Magnetic moments of SrZrV2O8 (C2/m)

The starting structure is that of BaZrP2O8 (C2/m), with P replaced by V, and Ba replaced by Sr.

Method
VASP relaxed the atoms and the lattice in PBE+U, with PBE PAW potentials (O, V_pv, Sr_sv, Zr_sv), a 520 eV cutoff, Gaussian smearing of 0.05 eV, U = 3.25 eV on V d and 5×5×3 k-points along the computed cell's own vectors. r2SCAN was run once at that geometry, with no U, from the same starting spins. The spins are collinear and spin–orbit coupling is left out, so no moment has an orbital part. An atom's moment is the part within a sphere round it, so the atoms' moments needn't add up to the cell's.

Computing times, on virtual CPUs of a shared server
Method | k-points | Work | Runs | Total CPU time
PBE+U (VASP) | 5×5×3 | 1 cell of 12 atoms, relaxed | 5 | 79 min
r2SCAN (VASP) | 5×5×3 | 1 cell of 12 atoms, fixed geometry | 1 | 15 min
A total includes any relaxation, mostly from another method's geometry, and further runs for band edges, spin states, other properties or references, whose cells and meshes can differ.

The PBE+U formation energy is against the pure elements, each relaxed by the same method but with no U on V. It includes the fitted corrections of Wang et al. (2021) that the Materials Project uses: −0.687 eV for each O and −1.700 eV for each V. In a test on known compounds, such values lay typically 0.05 eV per atom from measured enthalpies, and over 0.18 in one case of ten. It doesn't show whether the crystal is stable against other compounds.

Structure
The crystal is monoclinic, C2/m (No. 12), with a = 9.002 Å, b = 5.827 Å, c = 7.424 Å, β = 90.1°. These and the sites are of the conventional cell, and the computed one has 12 atoms.

Element | Site | Position | Spin moment in PBE+U (μB) | Spin moment in r2SCAN (μB)
O | 4i | 0.2810, 0, 0.4325 | 0.00 | 0.00
O | 8j | 0.4684, 0.2557, 0.2076 | 0.00 | 0.00
O | 4i | 0.2245, 0, 0.0631 | 0.00 | 0.00
V | 4i | 0.3602, 0, 0.2283 | 0.00 | 0.00
Sr | 2c | 0, 0, 1/2 | 0.00 | 0.00
Zr | 2a | 0, 0, 0 | 0.00 | 0.00

Results
Net spin moment of the 12-atom cell: PBE+U gives 0.00 μB, r2SCAN gives 0.00 μB
Formation energy: PBE+U gives −3.015 eV/atom
Volume: PBE+U gives 16.23 Å³ per atom

In PBE+U the state given has no atom with a moment of 0.1 μB or more, and a gap at the computed k-points. Its spins started with sizes of 3 μB on V. The crystal was first relaxed from a start with parallel spins, and two other patterns of signs were then tried at that geometry. Both ended with much the same moments as the first. An order that wasn't tried may lie lower. The relaxation kept the symmetry of the atoms and their starting spins. Any distortions of under 0.02 Å were then averaged out.